Relaxed structures: SnSi2O6

In SnSi2O6, one Sn atom in 4 was replaced by Ga, In or Sb. All runs used one cell of 36 atoms, in which the atoms and the lattice relaxed.

Ga substituting for Sn in SnSi2O6 (C2), 1 in 4, spin-polarized, relaxed in PBEsol (VASP):
36
Lattice="-0.0313 4.8834 -5.6556 0.0313 4.8834 5.6556 9.159 0 0.0484" pbc="T T T"
O 3.927 5.749 -4.13
O 1.349 6.028 -3.59
O 5.861 3.597 -3.522
Ga 4.564 4.662 -2.804
Sn -0.016 7.171 -2.828
O 3.267 3.597 -2.085
O 7.779 6.028 -2.018
O 5.201 5.749 -1.477
O 0.7 3.309 -1.417
O 0.617 8.297 -1.384
Si 2.177 3.769 -0.903
Si 6.623 6.216 -0.878
Si 2.112 8.655 -0.857
Si 6.678 1.309 -0.847
O 2.128 0.451 -0.394
O 6.669 2.875 -0.403
O 2.039 5.32 -0.413
O 6.551 7.774 -0.373
O 2.608 2.891 0.422
O 7.031 5.335 0.442
O 7.12 0.437 0.461
O 2.49 7.758 0.451
Si 2.536 1.333 0.927
Si 7.047 3.772 0.906
Si 2.481 6.192 0.895
Si 6.982 8.653 0.951
O 8.542 3.413 1.432
O 3.964 5.763 1.398
O 8.459 8.193 1.465
O 5.981 3.512 2.113
O 1.412 5.94 2.106
Sn 0.016 7.073 2.828
Sn 4.595 4.648 2.852
O 3.209 3.512 3.591
O 7.779 5.94 3.598
O 5.226 5.763 4.306

In substituting for Sn in SnSi2O6 (C2), 1 in 4, spin-polarized, relaxed in PBEsol (VASP):
36
Lattice="-0.0329 4.874 -5.7044 0.0329 4.874 5.7044 9.2816 0 0.0508" pbc="T T T"
O 3.92 5.794 -4.307
O 6.084 3.451 -3.628
O 1.348 5.921 -3.614
Sn -0.016 7.072 -2.852
In 4.624 4.604 -2.827
O 3.165 3.451 -2.026
O 7.901 5.921 -2.04
O 0.588 3.387 -1.403
O 0.67 8.201 -1.438
O 5.329 5.794 -1.346
Si 6.794 1.335 -0.858
Si 2.083 3.766 -0.868
Si 2.135 8.636 -0.891
Si 6.808 6.185 -0.85
O 2.051 0.456 -0.436
O 6.744 2.895 -0.386
O 2.063 5.332 -0.408
O 6.853 7.768 -0.43
O 2.538 7.769 0.437
O 7.218 0.458 0.458
O 2.429 2.894 0.48
O 7.23 5.33 0.487
Si 2.473 1.311 0.901
Si 7.147 3.762 0.942
Si 2.487 6.209 0.909
Si 7.199 8.64 0.919
O 3.961 5.782 1.444
O 8.612 3.327 1.489
O 8.693 8.261 1.454
O 6.034 3.548 2.114
O 1.39 5.976 2.096
Sn 4.657 4.68 2.878
Sn 0.016 7.115 2.852
O 3.281 3.548 3.641
O 7.925 5.976 3.659
O 5.353 5.782 4.311

Sb substituting for Sn in SnSi2O6 (C2), 1 in 4, spin-polarized, relaxed in PBEsol (VASP):
36
Lattice="-0.1315 4.8841 -5.7795 0.1315 4.8841 5.7795 9.1459 0 0.2128" pbc="T T T"
O 3.785 5.528 -4.604
O 1.367 5.969 -3.661
O 5.767 3.695 -3.44
Sn -0.066 7.026 -2.89
Sb 4.507 5.031 -2.783
O 3.248 3.695 -2.127
O 7.647 5.969 -1.906
O 0.668 3.446 -1.495
O 0.59 8.1 -1.423
O 5.23 5.528 -0.963
Si 2.147 3.799 -0.916
Si 2.039 8.604 -0.898
Si 6.643 1.347 -0.747
Si 6.693 6.142 -0.588
O 2.114 5.319 -0.339
O 6.656 2.89 -0.223
O 6.602 7.699 -0.115
O 2.544 2.815 0.328
O 2.49 7.774 0.435
O 7.031 0.435 0.551
O 7.261 5.294 0.693
Si 2.453 1.258 0.801
Si 2.503 6.232 0.96
Si 7.107 3.72 1.111
Si 6.999 8.683 1.129
O 8.556 3.216 1.636
O 3.967 5.857 1.559
O 8.478 8.331 1.708
O 1.399 6.012 2.141
O 5.988 3.536 2.291
Sn 0.066 7.199 2.89
Sn 4.639 4.75 2.996
O 3.29 3.536 3.701
O 7.878 6.012 3.851
O 5.31 5.857 4.433
O 2.016 5.294 5.299
